Crystal record: Sc2Rh4CuPtB2 (I4/mmm)

Sc2Rh4CuPtB2 was derived from ScRh2NiB (P4/mmm) by replacing Ni by Pt, then replacing 50% of the Pt by Cu in an ordered pattern.

The geometry is from r2SCAN (our DFT code, 500 eV cutoff) under symmetry constraints. Values from the hybrid HSE06 (our DFT code), PBEsol (our DFT code) and the machine-learned potential PET-MAD-S 1.6 follow a separate relaxation.

Computing times, on virtual CPUs of a shared AMD EPYC server
Method | k-points | One run
r2SCAN (our DFT code) | 8×8×8 | 73 s on 1 CPU
PBEsol (our DFT code) | 8×8×8 | 48 s on 1 CPU
mBEEF (VASP) | 8×8×8 | not given
r2SCAN+SOC (our DFT code) | 8×8×8 | 84 s on 2 CPUs
HSE06 (our DFT code) | 8×8×8 | 46 s on 12 CPUs
PET-MAD-S 1.6 | n/a | under 1 s on 1 CPU
One run is the wall time to compute the 10-atom cell from scratch, at fixed geometry with those k-points, plus any analysis of its bands, orbitals and charges, which differs between methods.

HSE06 tends to make a metal's bands too wide and its moments too large, so a GGA is often nearer to measurement. The density of states is a broadened average over interpolated bands, and can be 20% or more from the value at the Fermi level itself.

The crystal is tetragonal (I4/mmm). Its primitive cell in POSCAR format:
Sc2Rh4CuPtB2
1.0
0 5.8181 0
0 0 -5.8181
-4.0562 -2.909 2.909
B Sc Cu Pt Rh
2 2 1 1 4
Direct
0.2413 0.7413 0.4826
0.7587 0.2587 0.5174
0 0 0
0.5 0.5 0
0 0.5 0
0.5 0 0
0.5 0 0.5
0 0.5 0.5
0 0 0.5
0.5 0.5 0.5

Property | r2SCAN | HSE06 | PBEsol | PET-MAD-S 1.6
Formation energy (eV/atom) | −0.718 | −0.861 | −0.672 | −0.715
Volume per atom (Å³) | 13.73 | 13.65 | 13.53 | 13.71
Bulk modulus (GPa) | n/a | n/a | 204 | 185
Density of states within 0.4 eV of E_F (states/eV per atom) | 0.37 | 0.28 | 0.38 | n/a
Shear modulus (GPa) | n/a | n/a | 45 | 68

It has no band gap in r2SCAN. It has none in HSE06 either.

At 0 K, r2SCAN finds it unstable, with imaginary vibration at the zone centre (down to 41i cm⁻¹), though HSE06 finds no imaginary vibration at the zone centre.